Relaxed structures: Au

Superlattices of Au and Pt were built with (110) interfaces. Each has n planes of Au and then n of Pt, and n was varied. Each stands free: its atoms and lattice relaxed, so the two kinds of layer share one in-plane lattice. The two pure crystals are given unstrained, in the same structure.

PtAu (Cmmm), 1 + 1 superlattice, unstable to distortion according to a learned potential, relaxed in PBEsol (VASP):
{"group": "Cmmm", "cell": {"a": 2.778, "b": 4.811, "c": 4.815}, "sites": [["Au", "2c", 0, 0.5, 0.5], ["Pt", "2a", 0, 0, 0]]}

PtAu (Cmme), 2 + 2 superlattice, unstable to distortion according to a learned potential, relaxed in PBEsol (VASP):
{"group": "Cmme", "cell": {"a": 2.775, "b": 4.803, "c": 9.67}, "sites": [["Au", "4g", 0, 0.25, 0.3714], ["Pt", "4g", 0, 0.25, 0.8787]]}

PtAu (Cmmm), 3 + 3 superlattice, unstable to distortion according to a learned potential, relaxed in PBEsol (VASP):
{"group": "Cmmm", "cell": {"a": 2.776, "b": 4.803, "c": 14.507}, "sites": [["Au", "2a", 0, 0, 0], ["Au", "4l", 0, 0.5, 0.1723], ["Pt", "2c", 0, 0.5, 0.5], ["Pt", "4k", 0, 0, 0.3391]]}

PtAu (Cmme), 4 + 4 superlattice, unstable to distortion according to a learned potential, relaxed in PBEsol (VASP):
{"group": "Cmme", "cell": {"a": 2.767, "b": 4.809, "c": 19.404}, "sites": [["Au", "4g", 0, 0.25, 0.3055], ["Au", "4g", 0, 0.25, 0.5651], ["Pt", "4g", 0, 0.25, 0.0599], ["Pt", "4g", 0, 0.25, 0.8196]]}

Pt (I4/mmm), relaxed in PBEsol (VASP):
{"group": "I4/mmm", "cell": {"a": 3.351, "c": 2.703}, "sites": [["Pt", "2a", 0, 0, 0]]}
